Relaxed structures: SnO

In SnO, one O atom in 16 was replaced by N, F or Cl. All runs used one cell of 32 atoms, in which the atoms and the lattice relaxed.

SnO (Pmn21), relaxed in PBE+D3(BJ):
{"group": "Pmn2_1", "cell": {"a": 3.347, "b": 5.717, "c": 3.91}, "sites": [["O", "2a", 0, 0.8832, 0.2775], ["Sn", "2a", 0, 0.2347, 0.4725]]}

N substituting for O in SnO (Pmn21), 1 in 16, spin-polarized, relaxed in PBE+D3(BJ):
32
Lattice="-6.7187 5.6433 -0.0003 6.7187 5.6433 -0.0003 0 -5.6432 -7.8107" pbc="T T T"
Sn -5.038 -1.344 -7.723
Sn 5.038 -1.344 -7.723
Sn -1.671 -1.308 -7.623
Sn 1.671 -1.308 -7.623
O -5.054 0.662 -6.953
O -1.707 0.736 -6.956
O 1.707 0.736 -6.956
O 5.054 0.662 -6.953
Sn -3.389 1.369 -5.767
Sn 3.389 1.369 -5.767
Sn 0 6.978 -5.759
Sn 0 1.292 -5.749
N 0 -0.699 -5.046
O -3.375 -0.64 -5.025
O 3.375 -0.64 -5.025
O 0 4.983 -4.977
Sn -1.666 -1.344 -3.865
Sn 1.666 -1.344 -3.865
Sn -1.696 4.28 -3.838
Sn 1.696 4.28 -3.838
O -1.699 0.643 -3.005
O 1.699 0.643 -3.005
O -1.678 6.253 -3.007
O 1.678 6.253 -3.007
Sn 0 1.33 -1.875
Sn 0 6.966 -1.867
Sn -3.348 6.971 -1.833
Sn 3.348 6.971 -1.833
O 0 -0.655 -1.082
O -3.342 4.985 -1.03
O 0 5.002 -0.998
O 3.342 4.985 -1.03

F substituting for O in SnO (Pmn21), 1 in 16, relaxed in PBE+D3(BJ):
32
Lattice="-6.6312 5.631 -0.005 6.6312 5.631 -0.005 0 -5.6243 -7.9967" pbc="T T T"
Sn -1.668 -1.339 -7.934
Sn 1.668 -1.339 -7.934
Sn -1.654 4.316 -7.87
Sn 1.654 4.316 -7.87
O -1.668 0.672 -7.157
O 1.668 0.672 -7.157
O -4.962 0.663 -7.059
O 4.962 0.663 -7.059
Sn 0 1.549 -6.136
Sn -3.29 1.302 -5.85
Sn 3.29 1.302 -5.85
Sn 0 6.969 -5.865
F 0 -0.56 -5.242
O -3.286 -0.698 -5.077
O 3.286 -0.698 -5.077
O 0 4.969 -5.087
Sn -1.661 4.277 -3.88
Sn 1.661 4.277 -3.88
Sn -4.92 4.256 -3.759
Sn 4.92 4.256 -3.759
O -1.635 0.651 -3.121
O 1.635 0.651 -3.121
O -1.67 6.29 -3.117
O 1.67 6.29 -3.117
Sn 0 1.345 -1.899
Sn -3.33 6.982 -1.906
Sn 0 6.954 -1.928
Sn 3.33 6.982 -1.906
O 0 -0.649 -1.073
O -3.349 4.965 -1.138
O 0 4.963 -1.142
O 3.349 4.965 -1.138

Cl substituting for O in SnO (Pmn21), 1 in 16, spin-polarized, relaxed in PBE+D3(BJ):
32
Lattice="-6.7577 5.7882 -0.1014 6.7577 5.7882 -0.1014 0 -5.651 -7.8254" pbc="T T T"
Sn -5.077 -1.135 -7.784
Sn 5.077 -1.135 -7.784
O -1.849 0.796 -7.177
O 1.849 0.796 -7.177
O -5.043 0.814 -6.944
O 5.043 0.814 -6.944
Sn 0 1.955 -6.655
Sn 0 7.222 -5.855
Sn -3.317 1.363 -5.719
Sn 3.317 1.363 -5.719
Cl 0 -0.76 -5.31
O 0 5.181 -5.163
O -3.358 5.132 -5.052
O 3.358 5.132 -5.052
Sn -1.631 4.466 -3.941
Sn 1.631 4.466 -3.941
Sn -4.828 4.448 -3.616
Sn 4.828 4.448 -3.616
O -1.692 6.473 -3.125
O 1.692 6.473 -3.125
O -1.69 0.72 -3.04
O 1.69 0.72 -3.04
Sn 0 7.183 -2.025
Sn 0 1.404 -1.9
Sn -3.375 7.178 -1.927
Sn 3.375 7.178 -1.927
O -3.486 5.117 -1.314
O 3.486 5.117 -1.314
O 0 5.169 -1.201
O 0 -0.597 -1.036
Sn -1.735 4.441 -0.114
Sn 1.735 4.441 -0.114
